In5GaSbAs5 (Cm)

In5GaSbAs5 was built from In5GaPAs5 (Cm; itself made from InAs by substitution) by replacing P by Sb.

Method
PBEsol: plane-wave DFT (VASP), gave the structure
MACE-MPA-0: machine-learned potential, relaxed for itself

Computing times, on virtual CPUs of a shared server
Method | k-points | Work | Runs | Total CPU time
PBEsol (VASP) | 6×6×3 | 3 cells of 12 atoms, relaxed | 31 | 2.9 h
r2SCAN (VASP) | 6×6×3 | 3 cells of 12 atoms, fixed geometry | 18 | 2.9 h
MACE-MPA-0 | n/a | 3 cells of 12 atoms, relaxed, with phonons and elastic constants | 454 | 5.2 min
This crystal was computed as one of a series. A total includes any relaxation, mostly from another method's geometry, and further runs for band edges, spin states, other properties or references, whose cells and meshes can differ.

Properties
Property | PBEsol | MACE-MPA-0
Formation energy (eV/atom) | −0.161 | −0.227
Volume per atom (Å³) | 28.29 | 29.79
Bulk modulus (GPa) | n/a | 50

It has no band gap in PBEsol. The tight-binding model GFN1-xTB has no result, as it failed a test of convergence.

Stability
At 0 K, MACE-MPA-0 finds no imaginary vibration in a supercell of 24 atoms.

Structure
The crystal is monoclinic (Cm). Its primitive cell in extended XYZ format, in Å:
12
Lattice="0 -4.2958 0 -8.0008 2.1479 0.0088 2.7989 0 -9.8806" pbc="T T T"
Sb -4.939 -2.148 -7.198
Ga 0.728 0 -5.962
As -3.083 0 -3.958
As -6.848 -2.148 -3.511
As -0.44 -2.148 -6.636
As -1.379 -2.148 -0.722
As -5.039 0 -0.166
In -5.456 0 -2.801
In -1.154 0 -2.207
In -2.795 -2.148 -5.434
In -0.881 -2.148 -9.28
In -4.607 0 -8.892

Ga has 3 As at 2.48 to 2.54 and 1 Sb at 2.64 Å.